Relaxed structures: Nb3Co8Pt

In Nb3Co8Pt, one Nb atom in 9 (next to 12 Co, 1 Nb and 3 Pt) was replaced by Mo, Hf or Ta. All runs used one cell of 36 atoms, in which the atoms and the lattice relaxed.

Nb3Co8Pt (P3m1), spin-polarized, not the ground state, relaxed in PBEsol:
{"group": "P3m1", "cell": {"a": 4.671, "c": 7.65}, "sites": [["Co", "1c", "2/3", "1/3", 0.05], ["Co", "1c", "2/3", "1/3", 0.5539], ["Co", "3d", 0.0048, 0.5024, 0.7985], ["Co", "3d", 0.331, 0.1655, 0.3031], ["Nb", "1a", 0, 0, 0.6239], ["Nb", "1a", 0, 0, 0.998], ["Nb", "1b", "1/3", "2/3", 0.4605], ["Pt", "1b", "1/3", "2/3", 0.1034]]}

Mo substituting for Nb (next to 12 Co, 1 Nb and 3 Pt) in Nb3Co8Pt (P3m1), 1 in 9, spin-polarized, not the ground state, relaxed in PBEsol:
{"group": "P31m", "cell": {"a": 8.08, "c": 7.637}, "sites": [["Co", "3c", 0, 0.4976, 0.2023], ["Co", "3c", 0, 0.6682, 0.4463], ["Co", "3c", 0, 0.6684, 0.95], ["Co", "3c", 0, 0.8351, 0.6993], ["Co", "6d", 0.1639, 0.3326, 0.2001], ["Co", "6d", 0.1678, 0.6667, 0.6966], ["Mo", "1a", 0, 0, 0.0045], ["Nb", "1a", 0, 0, 0.3705], ["Nb", "2b", "1/3", "2/3", 0.0022], ["Nb", "2b", "1/3", "2/3", 0.3764], ["Nb", "3c", 0, 0.3326, 0.5392], ["Pt", "3c", 0, 0.3326, 0.8973]]}

Mo substituting for Nb (next to 12 Co, 1 Nb and 3 Pt) in Nb3Co8Pt (P3m1), 1 in 9, spin-polarized, not the ground state, relaxed in r2SCAN (doubtful):
{"group": "P31m", "cell": {"a": 8.246, "c": 7.777}, "sites": [["Co", "3c", 0, 0.1627, 0.298], ["Co", "3c", 0, 0.3307, 0.0498], ["Co", "3c", 0, 0.3323, 0.549], ["Co", "3c", 0, 0.5038, 0.7993], ["Co", "6d", 0.1628, 0.8303, 0.8019], ["Co", "6d", 0.169, 0.5023, 0.2988], ["Mo", "1a", 0, 0, 0.9886], ["Nb", "1a", 0, 0, 0.6238], ["Nb", "2b", "1/3", "2/3", 0.6145], ["Nb", "2b", "1/3", "2/3", 0.9925], ["Nb", "3c", 0, 0.6672, 0.4785], ["Pt", "3c", 0, 0.6674, 0.1099]]}

Hf substituting for Nb (next to 12 Co, 1 Nb and 3 Pt) in Nb3Co8Pt (P3m1), 1 in 9, spin-polarized, not the ground state, relaxed in PBEsol:
{"group": "P31m", "cell": {"a": 8.104, "c": 7.666}, "sites": [["Co", "3c", 0, 0.1663, 0.6938], ["Co", "3c", 0, 0.3345, 0.4461], ["Co", "3c", 0, 0.337, 0.9501], ["Co", "3c", 0, 0.5024, 0.2015], ["Co", "6d", 0.1648, 0.8303, 0.203], ["Co", "6d", 0.1678, 0.5013, 0.6969], ["Hf", "1a", 0, 0, 0.0011], ["Nb", "1a", 0, 0, 0.3805], ["Nb", "2b", "1/3", "2/3", 0.0017], ["Nb", "2b", "1/3", "2/3", 0.3762], ["Nb", "3c", 0, 0.6662, 0.5395], ["Pt", "3c", 0, 0.6654, 0.8955]]}

Hf substituting for Nb (next to 12 Co, 1 Nb and 3 Pt) in Nb3Co8Pt (P3m1), 1 in 9, spin-polarized, not the ground state, relaxed in r2SCAN (doubtful):
{"group": "P31m", "cell": {"a": 8.253, "c": 7.825}, "sites": [["Co", "3c", 0, 0.1658, 0.3011], ["Co", "3c", 0, 0.3339, 0.5503], ["Co", "3c", 0, 0.3364, 0.049], ["Co", "3c", 0, 0.5034, 0.8008], ["Co", "6d", 0.1635, 0.8292, 0.7988], ["Co", "6d", 0.1689, 0.5028, 0.2994], ["Hf", "1a", 0, 0, 0.9971], ["Nb", "1a", 0, 0, 0.6103], ["Nb", "2b", "1/3", "2/3", 0.6161], ["Nb", "2b", "1/3", "2/3", 0.9956], ["Nb", "3c", 0, 0.6663, 0.4761], ["Pt", "3c", 0, 0.6653, 0.1106]]}

Ta substituting for Nb (next to 12 Co, 1 Nb and 3 Pt) in Nb3Co8Pt (P3m1), 1 in 9, spin-polarized, not the ground state, relaxed in PBEsol:
{"group": "P31m", "cell": {"a": 8.088, "c": 7.651}, "sites": [["Co", "3c", 0, 0.4976, 0.2016], ["Co", "3c", 0, 0.6668, 0.9501], ["Co", "3c", 0, 0.6668, 0.4461], ["Co", "3c", 0, 0.8344, 0.6971], ["Co", "6d", 0.1641, 0.3329, 0.2014], ["Co", "6d", 0.1677, 0.6664, 0.6969], ["Nb", "1a", 0, 0, 0.3767], ["Nb", "2b", "1/3", "2/3", 0.0019], ["Nb", "2b", "1/3", "2/3", 0.3756], ["Nb", "3c", 0, 0.3335, 0.5396], ["Pt", "3c", 0, 0.3327, 0.8967], ["Ta", "1a", 0, 0, 0.0014]]}

Ta substituting for Nb (next to 12 Co, 1 Nb and 3 Pt) in Nb3Co8Pt (P3m1), 1 in 9, spin-polarized, not the ground state, relaxed in r2SCAN (doubtful):
{"group": "P31m", "cell": {"a": 8.24, "c": 7.804}, "sites": [["Co", "3c", 0, 0.1645, 0.2986], ["Co", "3c", 0, 0.3335, 0.0493], ["Co", "3c", 0, 0.3335, 0.55], ["Co", "3c", 0, 0.5036, 0.8003], ["Co", "6d", 0.1626, 0.8304, 0.8007], ["Co", "6d", 0.1688, 0.5026, 0.2991], ["Nb", "1a", 0, 0, 0.6146], ["Nb", "2b", "1/3", "2/3", 0.6156], ["Nb", "2b", "1/3", "2/3", 0.9942], ["Nb", "3c", 0, 0.6671, 0.4768], ["Pt", "3c", 0, 0.6675, 0.1098], ["Ta", "1a", 0, 0, 0.9962]]}
